Relaxed structures: ZrCoNiSi2

Films of ZrCoNiSi2 with (100) faces were cut to different thicknesses. Each has the bulk's composition, and bare surfaces. The in-plane lattice was held at the bulk's, and all atoms relaxed.

The (100) surface of ZrCoNiSi2 (I-4m2), 3.7 Å film, spin-polarized, relaxed in PBEsol (VASP):
10
Lattice="3.7074 0 0 0 9.6739 0 0 0 14.8537" pbc="T T F"
Si 1.854 1.202 5.969
Co 0 2.317 6.335
Si 1.854 8.322 6.517
Ni 0 7.219 6.888
Zr 1.854 5.125 7.134
Zr 0 0.288 7.72
Ni 1.854 2.382 7.966
Si 0 3.485 8.337
Co 1.854 7.154 8.519
Si 0 6.039 8.885

The (100) surface of ZrCoNiSi2 (I-4m2), 5.6 Å film, spin-polarized, relaxed in PBEsol (VASP):
15
Lattice="3.7074 0 0 0 9.6739 0 0 0 16.7074" pbc="T T F"
Si 1.854 1.225 6.292
Si 1.854 8.482 6.372
Co 0 2.37 6.584
Ni 0 7.317 6.594
Zr 1.854 4.791 6.74
Zr 0 0.054 8.354
Ni 1.854 2.295 8.354
Si 0 3.632 8.354
Si 0 6.023 8.354
Co 1.854 7.344 8.354
Zr 1.854 4.791 9.967
Co 0 2.37 10.123
Ni 0 7.317 10.114
Si 1.854 8.482 10.336
Si 1.854 1.225 10.416

The (100) surface of ZrCoNiSi2 (I-4m2), 7.4 Å film, spin-polarized, relaxed in PBEsol (VASP):
20
Lattice="3.7074 0 0 0 9.6739 0 0 0 18.5611" pbc="T T F"
Si 1.854 8.631 6.318
Si 1.854 1.392 6.36
Ni 0 7.459 6.49
Zr 1.854 4.383 6.72
Co 0 2.469 6.785
Si 0 5.933 8.143
Co 1.854 7.199 8.141
Zr 0 0.105 8.265
Ni 1.854 2.33 8.541
Si 0 3.631 8.632
Si 1.854 8.468 9.93
Ni 0 7.166 10.02
Zr 1.854 4.942 10.296
Si 1.854 1.096 10.418
Co 0 2.363 10.42
Co 1.854 7.306 11.776
Zr 0 9.22 11.841
Ni 1.854 2.622 12.071
Si 0 3.794 12.243
Si 0 6.229 12.201
